Orthorhombic GdSb2 from first principles

GdSb2 was built from YbSb2 (Cmcm) by replacing Yb by Gd.

Method
We optimised the atoms and lattice with plane-wave PBEsol in VASP, keeping the symmetry. For comparison we relaxed it with the machine-learned potential PET-OMat-S.

Computing times, on virtual CPUs of a shared server
Method | k-points | One run
PBEsol (VASP) | 9×9×9 | 17 min on 16 CPUs
PET-OMat-S | n/a | 1 s on 1 CPU
One run is the wall time to compute the 6-atom cell from scratch, at fixed geometry with those k-points, plus any analysis of its bands, orbitals and charges, which differs between methods.

A machine-learned potential finds that this structure, once disturbed, distorts and gains at least 11 meV per atom. The density of states is a broadened average over interpolated bands, and can be 20% or more from the value at the Fermi level itself. PBEsol: The 4f electrons are frozen in the core as in Yb3+, so there are no 4f levels or moments; without U the 4f levels lie too near the Fermi level. The spins were started parallel, and another order may lie lower.

Structure
Orthorhombic, Cmcm (No. 63), with a = 4.345 Å, b = 16.534 Å, c = 4.371 Å
Sb 4c (0, 0.4324, 1/4), 4c (0, 0.2499, 3/4)
Gd 4c (0, 0.1034, 1/4)

Stability
At 0 K, PET-OMat-S finds it unstable, with imaginary vibration at the zone centre (down to 35i cm⁻¹).

Properties
Formation energy (eV/atom): PBEsol gives −0.815, PET-OMat-S gives −0.741
Spin moment per atom (μB): PBEsol gives 2.29
Volume per atom (Å³): PBEsol gives 26.17, PET-OMat-S gives 27.59
Density of states at E_F (states/eV per atom): PBEsol gives 0.60

It has no band gap in PBEsol, and the states at the Fermi level are mainly Gd f and Sb p.